Computed properties of Ga4PAs2Sb (P3m1)

The starting structure is that of GaAs (P6_3mc), with 1/4 of the As replaced by P and 1/4 of the As replaced by Sb in one ordered arrangement.

How was it computed?
We optimised the atoms and lattice with plane-wave PBEsol in VASP, keeping the symmetry. For comparison we relaxed it with the machine-learned potential PET-MAD-S 1.6.

Computing times, on virtual CPUs of a shared server
Method | k-points | One run
PBEsol (VASP) | 7×7×2 | not given
r2SCAN (VASP) | 7×7×2 | not given
HSE06 (PySCF) | 4×4×1 | 4.1 h on 1 CPU
PET-MAD-S 1.6 | n/a | under 1 s on 1 CPU
One run is the wall time to compute the 8-atom cell from scratch, at fixed geometry with those k-points, plus any analysis of its bands, orbitals and charges, which differs between methods.

The formation energy's elemental references include orthorhombic P. The hardness isn't simulated, but is estimated as 0.151 times the shear modulus, by Teter's empirical rule. In tests on known covalent crystals, that was typically within 20% of the measured hardness, and at times 50% off. It leaves out the hardening of real samples by alloying, dopants and other defects. A review of the runs doubts the band gap from HSE06 (PySCF), as the step to a band edge, which was taken from another method's bands, may not hold here.

Where are the atoms?
The crystal is trigonal (P3m1). Its primitive cell in extended XYZ format, in Å:
8
Lattice="4.0331 0 0 -2.0165 3.4928 0 0 0 13.3074" pbc="T T T"
P 0 2.329 2.497
Ga 0 2.329 6.47
Ga 2.017 1.164 3.197
Ga 0 2.329 0.126
Ga 2.017 1.164 10.179
As 2.017 1.164 5.67
As 2.017 1.164 12.619
Sb 0 2.329 9.117

What does the calculation predict?
Property | PBEsol | PET-MAD-S 1.6
Formation energy (eV/atom) | −0.235 | −0.361
Volume per atom (Å³) | 23.43 | 23.60
Bulk modulus (GPa) | 66 | 63
Vickers hardness estimate (GPa) | 5.7 | 6.0
Shear modulus (GPa) | 38 | 40
Debye temperature from elasticity (K) | 313 | 320
Highest TO phonon at Γ (cm⁻¹) | 346 | 351

It has no band gap in PBEsol. The tight-binding model GFN1-xTB disagrees on the Vickers hardness estimate, giving 3.6 GPa.

What is known of its stability?
At 0 K, PBEsol finds no imaginary vibration at the zone centre.